Relaxed structures: Pt3NiS8

Biaxial strain was applied to Pt3NiS8 in the (10-10) plane. Positive strain is tensile. The atoms and the rest of the lattice relaxed, so that the only stress is the imposed one.

Pt3NiS8 (R-3m), relaxed in HSE06+D3 (VASP):
{"group": "R-3m", "cell": {"a": 6.923, "c": 16.627}, "sites": [["Ni", "3a", 0, 0, 0], ["Pt", "9e", 0, 0.5, 0], ["S", "6c", 0, 0, 0.2582], ["S", "18h", 0.0128, 0.5064, 0.7388]]}

Pt3NiS8 (R-3m), +0.8% biaxial strain in the (10-10) plane, relaxed in HSE06+D3 (VASP):
{"group": "C2/m", "cell": {"a": 11.853, "b": 6.979, "c": 6.875, "beta": 124.92}, "sites": [["Ni", "2a", 0, 0, 0], ["Pt", "2b", 0, 0.5, 0], ["Pt", "4f", 0.25, 0.25, 0.5], ["S", "4i", 0.2325, 0, 0.2511], ["S", "4i", 0.2419, 0.5, 0.2611], ["S", "8j", 0.0079, 0.2406, 0.2298]]}

Pt3NiS8 (R-3m), +0.8% biaxial strain in the (10-10) plane, relaxed in rev-vdW-DF2 (VASP):
{"group": "C2/m", "cell": {"a": 11.661, "b": 7.055, "c": 6.811, "beta": 123.55}, "sites": [["Ni", "2a", 0, 0, 0], ["Pt", "2b", 0, 0.5, 0], ["Pt", "4f", 0.25, 0.25, 0.5], ["S", "4i", 0.2351, 0, 0.2486], ["S", "4i", 0.2447, 0.5, 0.2583], ["S", "8j", 0.0053, 0.2406, 0.2323]]}

Pt3NiS8 (R-3m), +0.8% biaxial strain in the (10-10) plane, relaxed in r2SCAN+D3(BJ) (VASP):
{"group": "C2/m", "cell": {"a": 11.709, "b": 7.008, "c": 6.816, "beta": 124.07}, "sites": [["Ni", "2a", 0, 0, 0], ["Pt", "2b", 0, 0.5, 0], ["Pt", "4f", 0.25, 0.25, 0.5], ["S", "4i", 0.2344, 0, 0.2491], ["S", "4i", 0.2438, 0.5, 0.2589], ["S", "8j", 0.0061, 0.2407, 0.232]]}

Pt3NiS8 (R-3m), +1.6% biaxial strain in the (10-10) plane, relaxed in HSE06+D3 (VASP):
{"group": "C2/m", "cell": {"a": 11.917, "b": 7.034, "c": 6.918, "beta": 125.44}, "sites": [["Ni", "2a", 0, 0, 0], ["Pt", "2b", 0, 0.5, 0], ["Pt", "4f", 0.25, 0.25, 0.5], ["S", "4i", 0.2326, 0, 0.2538], ["S", "4i", 0.2421, 0.5, 0.2639], ["S", "8j", 0.0077, 0.2409, 0.2272]]}

Pt3NiS8 (R-3m), +1.6% biaxial strain in the (10-10) plane, relaxed in rev-vdW-DF2 (VASP):
{"group": "C2/m", "cell": {"a": 11.72, "b": 7.111, "c": 6.855, "beta": 124.12}, "sites": [["Ni", "2a", 0, 0, 0], ["Pt", "2b", 0, 0.5, 0], ["Pt", "4f", 0.25, 0.25, 0.5], ["S", "4i", 0.2353, 0, 0.2515], ["S", "4i", 0.245, 0.5, 0.2614], ["S", "8j", 0.005, 0.2408, 0.2294]]}

Pt3NiS8 (R-3m), +1.6% biaxial strain in the (10-10) plane, relaxed in r2SCAN+D3(BJ) (VASP):
{"group": "C2/m", "cell": {"a": 11.776, "b": 7.064, "c": 6.854, "beta": 124.61}, "sites": [["Ni", "2a", 0, 0, 0], ["Pt", "2b", 0, 0.5, 0], ["Pt", "4f", 0.25, 0.25, 0.5], ["S", "4i", 0.2344, 0, 0.2516], ["S", "4i", 0.2439, 0.5, 0.2615], ["S", "8j", 0.006, 0.2409, 0.2296]]}

Pt3NiS8 (R-3m), +2.4% biaxial strain in the (10-10) plane, relaxed in HSE06+D3 (VASP):
{"group": "C2/m", "cell": {"a": 11.896, "b": 7.09, "c": 6.956, "beta": 125.31}, "sites": [["Ni", "2a", 0, 0, 0], ["Pt", "2b", 0, 0.5, 0], ["Pt", "4e", 0.25, 0.25, 0], ["S", "4i", 0.2325, 0, 0.209], ["S", "4i", 0.2421, 0.5, 0.2178], ["S", "8j", 0.0078, 0.2411, 0.7905]]}

Pt3NiS8 (R-3m), +2.4% biaxial strain in the (10-10) plane, relaxed in rev-vdW-DF2 (VASP):
{"group": "C2/m", "cell": {"a": 11.784, "b": 7.167, "c": 6.895, "beta": 124.66}, "sites": [["Ni", "2a", 0, 0, 0], ["Pt", "2b", 0, 0.5, 0], ["Pt", "4f", 0.25, 0.25, 0.5], ["S", "4i", 0.2353, 0, 0.254], ["S", "4i", 0.2452, 0.5, 0.2642], ["S", "8j", 0.0049, 0.241, 0.2269]]}

Pt3NiS8 (R-3m), +2.4% biaxial strain in the (10-10) plane, relaxed in r2SCAN+D3(BJ) (VASP):
{"group": "C2/m", "cell": {"a": 11.841, "b": 7.12, "c": 6.895, "beta": 125.14}, "sites": [["Ni", "2a", 0, 0, 0], ["Pt", "2b", 0, 0.5, 0], ["Pt", "4f", 0.25, 0.25, 0.5], ["S", "4i", 0.2345, 0, 0.2541], ["S", "4i", 0.2441, 0.5, 0.2642], ["S", "8j", 0.0058, 0.2411, 0.2271]]}

Pt3NiS8 (R-3m), +2.4% biaxial strain in the (10-10) plane, other dimensions held, relaxed in HSE06+D3 (VASP):
{"group": "C2/m", "cell": {"a": 11.992, "b": 7.09, "c": 6.943, "beta": 125.15}, "sites": [["Ni", "2a", 0, 0, 0], ["Pt", "2b", 0, 0.5, 0], ["Pt", "4e", 0.25, 0.25, 0], ["S", "4i", 0.2309, 0, 0.2078], ["S", "4i", 0.2401, 0.5, 0.2164], ["S", "8j", 0.0097, 0.2412, 0.7917]]}

Pt3NiS8 (R-3m), +2.4% biaxial strain in the (10-10) plane, other dimensions held, relaxed in rev-vdW-DF2 (VASP):
{"group": "C2/m", "cell": {"a": 11.843, "b": 7.167, "c": 6.878, "beta": 124.07}, "sites": [["Ni", "2a", 0, 0, 0], ["Pt", "2b", 0, 0.5, 0], ["Pt", "4f", 0.25, 0.25, 0.5], ["S", "4i", 0.2333, 0, 0.2514], ["S", "4i", 0.2428, 0.5, 0.2611], ["S", "8j", 0.0072, 0.2411, 0.2301]]}

Pt3NiS8 (R-3m), +2.4% biaxial strain in the (10-10) plane, other dimensions held, relaxed in r2SCAN+D3(BJ) (VASP):
{"group": "C2/m", "cell": {"a": 11.888, "b": 7.12, "c": 6.886, "beta": 124.61}, "sites": [["Ni", "2a", 0, 0, 0], ["Pt", "2b", 0, 0.5, 0], ["Pt", "4f", 0.25, 0.25, 0.5], ["S", "4i", 0.2328, 0, 0.252], ["S", "4i", 0.2421, 0.5, 0.2617], ["S", "8j", 0.0078, 0.2412, 0.2297]]}
